Relaxed structures: B5P2AsSb2

In B5P2AsSb2, one Sb atom in 10 (site 1 of 2) was replaced by Si, Ge or Te. All runs used one cell of 50 atoms, in which the atoms and the lattice relaxed.

B5P2AsSb2 (Imm2), relaxed in r2SCAN+rVV10:
{"group": "Imm2", "cell": {"a": 3.426, "b": 3.428, "c": 24.476}, "sites": [["As", "2b", 0, 0.5, 0.3544], ["B", "2a", 0, 0, 0.1929], ["B", "2a", 0, 0, 0.4033], ["B", "2a", 0, 0, 0.6057], ["B", "2a", 0, 0, 0.8067], ["B", "2a", 0, 0, 0.9913], ["P", "2b", 0, 0.5, 0.1493], ["P", "2b", 0, 0.5, 0.9478], ["Sb", "2b", 0, 0.5, 0.5485], ["Sb", "2b", 0, 0.5, 0.7501]]}

B5P2AsSb2 (Imm2), relaxed in HSE06:
{"group": "Imm2", "cell": {"a": 3.421, "b": 3.423, "c": 24.431}, "sites": [["As", "2b", 0, 0.5, 0.3544], ["B", "2a", 0, 0, 0.1929], ["B", "2a", 0, 0, 0.4033], ["B", "2a", 0, 0, 0.6056], ["B", "2a", 0, 0, 0.8067], ["B", "2a", 0, 0, 0.9914], ["P", "2b", 0, 0.5, 0.1493], ["P", "2b", 0, 0.5, 0.9478], ["Sb", "2b", 0, 0.5, 0.5485], ["Sb", "2b", 0, 0.5, 0.7501]]}

Si substituting for Sb (site 1 of 2) in B5P2AsSb2 (Imm2), 1 in 10, relaxed in r2SCAN:
50
Lattice="-6.8295 3.4108 0 -3.4167 -6.8255 0 5.1231 1.7074 12.2209" pbc="T T T"
Sb -8.54 -3.41 1.196
Sb -5.124 -3.414 1.19
Sb -1.707 -3.418 1.196
Sb -5.12 0.002 1.193
Sb -1.71 -0.004 1.193
B -1.709 -5.119 2.617
B -5.125 -1.705 2.596
B -1.719 -1.713 2.604
B -5.112 1.711 2.604
B -1.705 1.704 2.596
P -3.43 -5.105 3.684
P -6.817 -1.722 3.684
P -3.435 -1.723 3.682
P 0 -1.706 3.659
P -3.395 1.721 3.682
B -6.846 -0.001 4.722
B -3.415 -0.001 4.717
B 0.015 -0.001 4.722
B -6.705 -3.415 4.807
B -3.542 -3.412 4.807
Si -5.124 -3.414 6.104
Sb -1.753 -3.404 6.11
Sb -5.13 -0.046 6.115
Sb -1.7 0.045 6.115
Sb 1.752 -0.008 6.11
B -5.123 -1.841 7.406
B -1.707 1.84 7.406
B -1.708 -1.689 7.499
B 1.707 -1.723 7.499
B 1.708 1.707 7.503
As 0.019 -5.137 8.626
As -3.435 -1.721 8.625
As -3.396 1.719 8.625
As -0.02 1.725 8.626
As 0 -1.706 8.652
B 0.007 -3.422 9.842
B -3.415 -0.001 9.831
B -0.007 0.01 9.842
B 3.413 0.001 9.85
B 0.003 3.413 9.85
P -1.706 -3.417 10.934
P 1.71 -3.41 10.932
P -1.711 -0.003 10.932
P 1.705 0.005 10.934
P -1.707 3.412 10.939
B -5.123 -1.707 12.005
B -1.708 -1.708 12.002
B 1.707 -1.705 12.002
B -1.708 1.706 12.005
B 1.708 1.707 12.004

Si substituting for Sb (site 1 of 2) in B5P2AsSb2 (Imm2), 1 in 10, relaxed in PBEsol:
50
Lattice="-6.7991 3.3947 0 -3.4016 -6.7936 0 5.1003 1.6994 12.1698" pbc="T T T"
Sb -8.502 -3.393 1.191
Sb -5.101 -3.398 1.184
Sb -1.699 -3.402 1.191
Sb -5.097 0.003 1.188
Sb -1.703 -0.004 1.188
B -1.701 -5.095 2.611
B -5.103 -1.698 2.589
B -1.711 -1.705 2.598
B -5.089 1.704 2.598
B -1.697 1.696 2.589
P 0 -1.698 3.643
P -3.415 -5.079 3.667
P -6.787 -1.716 3.667
P -3.42 -1.716 3.666
P -3.38 1.714 3.666
B -6.816 -0.002 4.696
B -3.4 -0.001 4.692
B 0.016 0 4.696
B -6.675 -3.399 4.778
B -3.526 -3.396 4.778
Si -5.101 -3.398 6.076
Sb -1.747 -3.388 6.082
Sb -5.108 -0.048 6.088
Sb -1.692 0.047 6.088
Sb 1.746 -0.009 6.082
B -5.101 -1.834 7.38
B -1.699 1.832 7.38
B -1.701 -1.68 7.469
B 1.7 -1.716 7.469
B 1.7 1.699 7.473
As 0.02 -5.113 8.592
As -3.421 -1.713 8.592
As 0 -1.698 8.619
As -3.379 1.711 8.592
As -0.02 1.717 8.592
B 0.006 -3.406 9.805
B -3.4 -0.001 9.794
B -0.007 0.01 9.805
B 3.398 0.001 9.814
B 0.003 3.397 9.814
P -1.698 -3.401 10.888
P 1.703 -3.393 10.886
P -1.703 -0.003 10.886
P 1.698 0.005 10.888
P -1.699 3.396 10.893
B -1.701 -1.7 11.948
B 1.7 -1.697 11.948
B 1.7 1.699 11.949
B -5.1 -1.699 11.95
B -1.7 1.697 11.95

Si substituting for Sb (site 1 of 2) in B5P2AsSb2 (Imm2), 1 in 10, relaxed in r2SCAN+rVV10:
50
Lattice="-6.8157 3.4043 0 -3.4097 -6.8122 0 5.1127 1.704 12.1985" pbc="T T T"
Sb -8.522 -3.403 1.194
Sb -5.113 -3.407 1.187
Sb -1.704 -3.411 1.194
Sb -5.109 0.003 1.191
Sb -1.707 -0.004 1.191
B -1.705 -5.109 2.613
B -5.115 -1.702 2.592
B -1.715 -1.71 2.6
B -5.101 1.708 2.6
B -1.702 1.701 2.592
P -3.423 -5.095 3.677
P -6.803 -1.719 3.677
P -3.428 -1.72 3.675
P 0 -1.703 3.653
P -3.388 1.718 3.675
B -6.832 -0.001 4.712
B -3.408 -0.001 4.708
B 0.016 -0.001 4.712
B -6.691 -3.408 4.797
B -3.535 -3.406 4.797
Si -5.113 -3.407 6.093
Sb -1.749 -3.397 6.099
Sb -5.12 -0.046 6.104
Sb -1.697 0.045 6.104
Sb 1.749 -0.008 6.099
B -5.113 -1.838 7.393
B -1.704 1.836 7.393
B -1.704 -1.685 7.486
B 1.704 -1.72 7.486
B 1.704 1.703 7.49
As 0.019 -5.127 8.61
As -3.428 -1.718 8.609
As 0 -1.703 8.637
As -3.388 1.716 8.609
As -0.02 1.722 8.61
B 0.007 -3.416 9.824
B -3.408 -0.001 9.812
B -0.007 0.01 9.824
B 3.406 0.001 9.832
B 0.003 3.406 9.832
P -1.703 -3.411 10.914
P 1.707 -3.403 10.911
P -1.707 -0.003 10.911
P 1.702 0.005 10.914
P -1.703 3.405 10.918
B -5.112 -1.704 11.982
B -1.705 -1.704 11.979
B 1.704 -1.701 11.979
B -1.704 1.702 11.982
B 1.704 1.703 11.98

Si substituting for Sb (site 1 of 2) in B5P2AsSb2 (Imm2), 1 in 10, relaxed in HSE06:
50
Lattice="-6.8006 3.3999 0 -3.3998 -6.7989 0 5.1002 1.6995 12.1925" pbc="T T T"
Sb -8.501 -3.394 1.195
Sb -5.1 -3.399 1.189
Sb -1.699 -3.404 1.195
Sb -5.097 0.004 1.192
Sb -1.703 -0.004 1.192
B -1.7 -5.099 2.611
B -5.102 -1.697 2.589
B -1.711 -1.706 2.598
B -5.09 1.706 2.598
B -1.698 1.698 2.589
P -3.413 -5.084 3.674
P -6.787 -1.714 3.674
P -3.419 -1.716 3.673
P 0 -1.7 3.651
P -3.381 1.716 3.673
B -6.816 0.001 4.709
B -3.4 0 4.704
B 0.016 0 4.709
B -6.677 -3.4 4.789
B -3.523 -3.399 4.789
Si -5.1 -3.399 6.09
Sb -1.745 -3.391 6.095
Sb -5.108 -0.045 6.1
Sb -1.693 0.045 6.1
Sb 1.745 -0.008 6.095
B -5.101 -1.83 7.391
B -1.7 1.83 7.391
B -1.7 -1.682 7.479
B 1.701 -1.718 7.479
B 1.7 1.7 7.483
As 0.02 -5.117 8.607
As -3.42 -1.713 8.606
As 0 -1.7 8.632
As -3.381 1.714 8.606
As -0.02 1.718 8.607
B 0.007 -3.409 9.82
B -3.4 0 9.809
B -0.007 0.01 9.82
B 3.398 -0.001 9.828
B 0.002 3.4 9.828
P -1.698 -3.404 10.91
P 1.704 -3.397 10.908
P -1.703 -0.002 10.908
P 1.698 0.004 10.91
P -1.7 3.4 10.915
B -5.1 -1.699 11.978
B -1.7 -1.701 11.975
B 1.7 -1.699 11.975
B -1.701 1.7 11.978
B 1.7 1.7 11.977

Ge substituting for Sb (site 1 of 2) in B5P2AsSb2 (Imm2), 1 in 10, relaxed in r2SCAN:
50
Lattice="-6.836 3.4132 0 -3.4202 -6.8309 0 5.1281 1.7088 12.238" pbc="T T T"
Sb -8.548 -3.414 1.195
Sb -5.129 -3.416 1.191
Sb -1.709 -3.419 1.195
Sb -5.126 0.001 1.193
Sb -1.711 -0.003 1.193
B -1.711 -5.123 2.611
B -5.129 -1.707 2.597
B -1.717 -1.712 2.603
B -5.12 1.71 2.603
B -1.708 1.705 2.597
P -3.43 -5.11 3.68
P -6.828 -1.722 3.68
P -3.433 -1.722 3.679
P 0 -1.708 3.663
P -3.404 1.72 3.679
B -6.848 -0.003 4.727
B -3.418 -0.001 4.723
B 0.011 0.001 4.727
B -6.744 -3.418 4.787
B -3.513 -3.415 4.787
Ge -5.129 -3.416 6.111
Sb -1.748 -3.409 6.117
Sb -5.133 -0.041 6.123
Sb -1.704 0.039 6.123
Sb 1.747 -0.006 6.117
B -5.128 -1.811 7.444
B -1.709 1.809 7.444
B -1.711 -1.694 7.509
B 1.71 -1.721 7.509
B 1.71 1.708 7.513
As 0.015 -5.137 8.646
As -3.435 -1.718 8.646
As -3.402 1.717 8.646
As -0.015 1.722 8.646
As 0 -1.708 8.665
B 0.004 -3.422 9.861
B -3.418 -0.001 9.853
B -0.005 0.007 9.861
B 3.416 0.001 9.867
B 0.003 3.415 9.867
P -1.709 -3.419 10.952
P 1.711 -3.413 10.951
P -1.712 -0.002 10.951
P 1.708 0.004 10.952
P -1.708 3.415 10.955
B -5.128 -1.709 12.022
B -1.709 -1.709 12.021
B 1.709 -1.706 12.021
B -1.709 1.707 12.022
B 1.71 1.708 12.022

Ge substituting for Sb (site 1 of 2) in B5P2AsSb2 (Imm2), 1 in 10, relaxed in PBEsol:
50
Lattice="-6.8047 3.3965 0 -3.4047 -6.7976 0 5.1047 1.7006 12.1895" pbc="T T T"
Sb -8.509 -3.397 1.19
Sb -5.105 -3.4 1.185
Sb -1.701 -3.402 1.19
Sb -5.103 0.001 1.188
Sb -1.703 -0.003 1.188
B -1.703 -5.098 2.606
B -5.106 -1.699 2.591
B -1.71 -1.704 2.597
B -5.096 1.702 2.597
B -1.7 1.697 2.591
P 0 -1.699 3.647
P -3.413 -5.084 3.664
P -6.797 -1.715 3.664
P -3.417 -1.714 3.663
P -3.389 1.712 3.663
B -6.817 -0.003 4.702
B -3.403 -0.001 4.698
B 0.012 0.001 4.702
B -6.713 -3.402 4.759
B -3.497 -3.398 4.759
Ge -5.105 -3.4 6.084
Sb -1.741 -3.391 6.09
Sb -5.11 -0.042 6.097
Sb -1.696 0.04 6.097
Sb 1.74 -0.007 6.09
B -5.105 -1.802 7.42
B -1.701 1.801 7.42
B -1.703 -1.685 7.482
B 1.702 -1.713 7.482
B 1.702 1.7 7.485
As 0.015 -5.112 8.614
As -3.42 -1.71 8.614
As 0 -1.699 8.634
As -3.386 1.708 8.614
As -0.016 1.713 8.614
B 0.004 -3.406 9.826
B -3.403 -0.001 9.819
B -0.005 0.008 9.826
B 3.4 0.001 9.833
B 0.003 3.399 9.833
P -1.701 -3.402 10.909
P 1.703 -3.396 10.907
P -1.704 -0.002 10.907
P 1.7 0.004 10.909
P -1.7 3.398 10.912
B -5.105 -1.7 11.97
B -1.702 -1.701 11.968
B 1.701 -1.698 11.968
B -1.701 1.699 11.97
B 1.702 1.7 11.97

Ge substituting for Sb (site 1 of 2) in B5P2AsSb2 (Imm2), 1 in 10, relaxed in r2SCAN+rVV10:
50
Lattice="-6.8219 3.4063 0 -3.413 -6.8169 0 5.1174 1.7053 12.216" pbc="T T T"
Sb -8.53 -3.407 1.193
Sb -5.118 -3.409 1.188
Sb -1.706 -3.412 1.193
Sb -5.115 0.001 1.191
Sb -1.707 -0.003 1.191
B -1.707 -5.112 2.608
B -5.119 -1.704 2.593
B -1.714 -1.709 2.599
B -5.109 1.707 2.599
B -1.704 1.702 2.593
P -3.422 -5.1 3.674
P -6.813 -1.719 3.674
P -3.426 -1.718 3.672
P 0 -1.704 3.656
P -3.397 1.717 3.672
B -6.834 -0.003 4.718
B -3.411 -0.001 4.714
B 0.012 0.001 4.718
B -6.729 -3.411 4.777
B -3.506 -3.408 4.777
Ge -5.118 -3.409 6.1
Sb -1.744 -3.401 6.106
Sb -5.123 -0.041 6.112
Sb -1.7 0.039 6.112
Sb 1.743 -0.007 6.106
B -5.118 -1.807 7.432
B -1.705 1.806 7.432
B -1.707 -1.69 7.497
B 1.706 -1.718 7.497
B 1.706 1.704 7.5
As 0.015 -5.126 8.63
As -3.428 -1.715 8.63
As 0 -1.704 8.65
As -3.395 1.713 8.63
As -0.016 1.718 8.63
B 0.004 -3.415 9.843
B -3.411 -0.001 9.836
B -0.005 0.007 9.843
B 3.409 0.001 9.849
B 0.003 3.408 9.849
P -1.705 -3.412 10.932
P 1.707 -3.406 10.93
P -1.708 -0.002 10.93
P 1.704 0.004 10.932
P -1.705 3.408 10.935
B -5.117 -1.705 12
B -1.706 -1.705 11.998
B 1.705 -1.703 11.998
B -1.706 1.704 12
B 1.706 1.704 11.999

Ge substituting for Sb (site 1 of 2) in B5P2AsSb2 (Imm2), 1 in 10, relaxed in HSE06:
50
Lattice="-6.808 3.4033 0 -3.4033 -6.8054 0 5.1057 1.701 12.2081" pbc="T T T"
Sb -8.51 -3.399 1.193
Sb -5.106 -3.402 1.189
Sb -1.701 -3.406 1.193
Sb -5.104 0.003 1.191
Sb -1.704 -0.002 1.191
B -1.702 -5.104 2.603
B -5.107 -1.699 2.59
B -1.709 -1.705 2.596
B -5.098 1.706 2.596
B -1.701 1.7 2.59
P -3.412 -5.091 3.67
P -6.799 -1.714 3.67
P -3.417 -1.714 3.669
P 0 -1.701 3.654
P -3.391 1.715 3.669
B -6.819 -0.001 4.714
B -3.404 0 4.709
B 0.011 0.001 4.714
B -6.717 -3.403 4.768
B -3.494 -3.402 4.768
Ge -5.106 -3.402 6.098
Sb -1.739 -3.396 6.101
Sb -5.111 -0.038 6.108
Sb -1.697 0.039 6.108
Sb 1.74 -0.006 6.101
B -5.106 -1.798 7.429
B -1.702 1.799 7.429
B -1.703 -1.688 7.488
B 1.703 -1.715 7.488
B 1.702 1.701 7.492
As 0.016 -5.117 8.626
As -3.419 -1.711 8.626
As 0 -1.701 8.644
As -3.388 1.711 8.626
As -0.016 1.714 8.626
B 0.005 -3.41 9.838
B -3.404 0 9.83
B -0.004 0.007 9.838
B 3.402 0 9.843
B 0.002 3.403 9.843
P -1.7 -3.406 10.927
P 1.705 -3.401 10.926
P -1.704 -0.002 10.926
P 1.7 0.003 10.927
P -1.702 3.403 10.93
B -5.105 -1.701 11.994
B -1.702 -1.702 11.992
B 1.702 -1.701 11.992
B -1.702 1.701 11.994
B 1.702 1.701 11.993

Te substituting for Sb (site 1 of 2) in B5P2AsSb2 (Imm2), 1 in 10, relaxed in r2SCAN:
50
Lattice="-6.8671 3.4275 0 -3.4459 -6.8796 0 5.1565 1.7261 12.2457" pbc="T T T"
Sb -8.596 -3.449 1.187
Sb -5.159 -3.445 1.185
Sb -1.722 -3.44 1.187
Sb -5.153 -0.005 1.186
Sb -1.719 -0.005 1.186
B -1.725 -5.158 2.592
B -5.157 -1.726 2.585
B -1.72 -1.725 2.589
B -5.152 1.715 2.589
B -1.715 1.716 2.585
P -3.449 -5.171 3.648
P -6.869 -1.718 3.648
P -3.445 -1.715 3.645
P -0.002 -1.719 3.649
P -3.427 1.705 3.645
B -6.896 -3.448 4.709
B -3.422 -3.441 4.709
B -6.877 -0.007 4.716
B -3.436 -0.005 4.718
B 0.005 -0.003 4.716
Te -5.159 -3.445 6.128
Sb -1.713 -3.437 6.134
Sb -5.155 0.001 6.114
Sb -1.717 -0.011 6.114
Sb 1.709 -0.001 6.134
B -5.155 -1.708 7.524
B -1.718 -1.715 7.518
B 1.713 -1.722 7.518
B -1.717 1.698 7.524
B 1.72 1.721 7.514
As -0.015 -5.161 8.688
As -3.429 -1.728 8.688
As -0.002 -1.719 8.687
As -3.443 1.718 8.688
As 0.01 1.724 8.688
B -0.001 -3.435 9.885
B -3.436 -0.005 9.886
B -0.004 -0.002 9.885
B 3.437 0.005 9.889
B 0.004 3.437 9.889
P -1.722 -3.441 10.968
P 1.713 -3.434 10.968
P -1.718 -0.004 10.968
P 1.717 0.004 10.968
P -1.713 3.435 10.97
B -5.156 -1.726 12.029
B -1.72 -1.721 12.029
B 1.715 -1.716 12.029
B -1.716 1.716 12.029
B 1.721 1.721 12.029

Te substituting for Sb (site 1 of 2) in B5P2AsSb2 (Imm2), 1 in 10, relaxed in PBEsol:
50
Lattice="-6.8363 3.4115 0 -3.4307 -6.848 0 5.1335 1.7183 12.1891" pbc="T T T"
Sb -8.558 -3.433 1.181
Sb -5.136 -3.429 1.179
Sb -1.714 -3.425 1.181
Sb -5.13 -0.005 1.18
Sb -1.712 -0.005 1.18
B -1.718 -5.135 2.586
B -5.134 -1.718 2.577
B -1.713 -1.717 2.582
B -5.129 1.707 2.582
B -1.707 1.708 2.577
P -3.434 -5.148 3.631
P -6.838 -1.71 3.631
P -3.43 -1.707 3.628
P -0.003 -1.711 3.631
P -3.411 1.697 3.628
B -6.862 -3.432 4.684
B -3.41 -3.426 4.684
B -6.847 -0.007 4.688
B -3.421 -0.005 4.69
B 0.006 -0.003 4.688
Te -5.136 -3.429 6.098
Sb -1.706 -3.421 6.105
Sb -5.133 0.001 6.084
Sb -1.709 -0.011 6.084
Sb 1.701 -0.001 6.105
B -5.132 -1.703 7.489
B -1.71 -1.706 7.487
B 1.705 -1.715 7.487
B -1.709 1.693 7.489
B 1.713 1.713 7.482
As -0.015 -5.137 8.651
As -3.413 -1.72 8.651
As -0.003 -1.711 8.65
As -3.428 1.71 8.651
As 0.01 1.716 8.651
B -0.001 -3.42 9.843
B -3.421 -0.005 9.843
B -0.004 -0.002 9.843
B 3.421 0.005 9.847
B 0.004 3.422 9.847
P -1.714 -3.426 10.917
P 1.705 -3.418 10.916
P -1.71 -0.004 10.916
P 1.709 0.004 10.917
P -1.705 3.419 10.918
B -5.133 -1.718 11.968
B -1.713 -1.713 11.968
B 1.708 -1.708 11.968
B -1.708 1.708 11.968
B 1.713 1.713 11.968

Te substituting for Sb (site 1 of 2) in B5P2AsSb2 (Imm2), 1 in 10, relaxed in r2SCAN+rVV10:
50
Lattice="-6.8519 3.4183 0 -3.4407 -6.8661 0 5.1463 1.7239 12.2228" pbc="T T T"
Sb -8.579 -3.444 1.185
Sb -5.149 -3.439 1.183
Sb -1.719 -3.434 1.185
Sb -5.142 -0.007 1.184
Sb -1.716 -0.005 1.184
B -1.723 -5.148 2.589
B -5.147 -1.724 2.581
B -1.717 -1.721 2.585
B -5.141 1.71 2.585
B -1.711 1.712 2.581
P -3.443 -5.161 3.641
P -6.855 -1.716 3.641
P -3.438 -1.712 3.639
P -0.003 -1.715 3.642
P -3.42 1.7 3.639
B -6.882 -3.443 4.7
B -3.417 -3.435 4.7
B -6.863 -0.009 4.707
B -3.429 -0.006 4.708
B 0.005 -0.003 4.707
Te -5.149 -3.439 6.117
Sb -1.711 -3.43 6.123
Sb -5.145 0 6.103
Sb -1.713 -0.011 6.103
Sb 1.705 0 6.123
B -5.144 -1.706 7.51
B -1.715 -1.712 7.505
B 1.709 -1.719 7.505
B -1.714 1.695 7.51
B 1.717 1.718 7.5
As -0.016 -5.15 8.672
As -3.422 -1.725 8.672
As -0.003 -1.715 8.671
As -3.436 1.713 8.672
As 0.01 1.72 8.672
B -0.002 -3.428 9.866
B -3.429 -0.006 9.867
B -0.004 -0.002 9.866
B 3.43 0.006 9.871
B 0.005 3.43 9.871
P -1.719 -3.435 10.947
P 1.708 -3.426 10.947
P -1.714 -0.004 10.947
P 1.713 0.005 10.947
P -1.709 3.427 10.949
B -5.146 -1.724 12.005
B -1.717 -1.718 12.005
B 1.711 -1.712 12.005
B -1.712 1.712 12.005
B 1.717 1.718 12.005

Te substituting for Sb (site 1 of 2) in B5P2AsSb2 (Imm2), 1 in 10, relaxed in HSE06:
50
Lattice="-6.8377 3.4166 0 -3.4252 -6.8458 0 5.1314 1.7146 12.2235" pbc="T T T"
Sb -8.554 -3.427 1.185
Sb -5.133 -3.425 1.183
Sb -1.711 -3.424 1.185
Sb -5.129 -0.001 1.185
Sb -1.711 -0.004 1.185
B -1.714 -5.134 2.587
B -5.132 -1.714 2.579
B -1.711 -1.716 2.583
B -5.129 1.711 2.583
B -1.708 1.709 2.579
P -3.429 -5.145 3.642
P -6.836 -1.705 3.642
P -3.428 -1.705 3.64
P -0.001 -1.711 3.643
P -3.412 1.7 3.64
B -6.858 -3.427 4.705
B -3.408 -3.424 4.705
B -6.846 -0.002 4.709
B -3.42 -0.003 4.711
B 0.005 -0.003 4.709
Te -5.133 -3.425 6.117
Sb -1.704 -3.42 6.123
Sb -5.132 0.004 6.103
Sb -1.708 -0.009 6.103
Sb 1.701 -0.002 6.123
B -5.13 -1.7 7.506
B -1.709 -1.705 7.502
B 1.706 -1.716 7.502
B -1.71 1.695 7.506
B 1.711 1.712 7.498
As -0.011 -5.137 8.67
As -3.412 -1.718 8.67
As -0.001 -1.711 8.669
As -3.428 1.713 8.67
As 0.009 1.716 8.67
B 0.001 -3.42 9.865
B -3.42 -0.003 9.865
B -0.004 -0.002 9.865
B 3.421 0.002 9.869
B 0.002 3.422 9.869
P 1.708 -3.419 10.95
P -1.71 -0.002 10.95
P -1.711 -3.424 10.95
P 1.709 0.003 10.95
P -1.708 3.42 10.952
B -5.131 -1.714 12.01
B -1.711 -1.712 12.01
B 1.709 -1.709 12.01
B -1.709 1.709 12.01
B 1.711 1.712 12.01
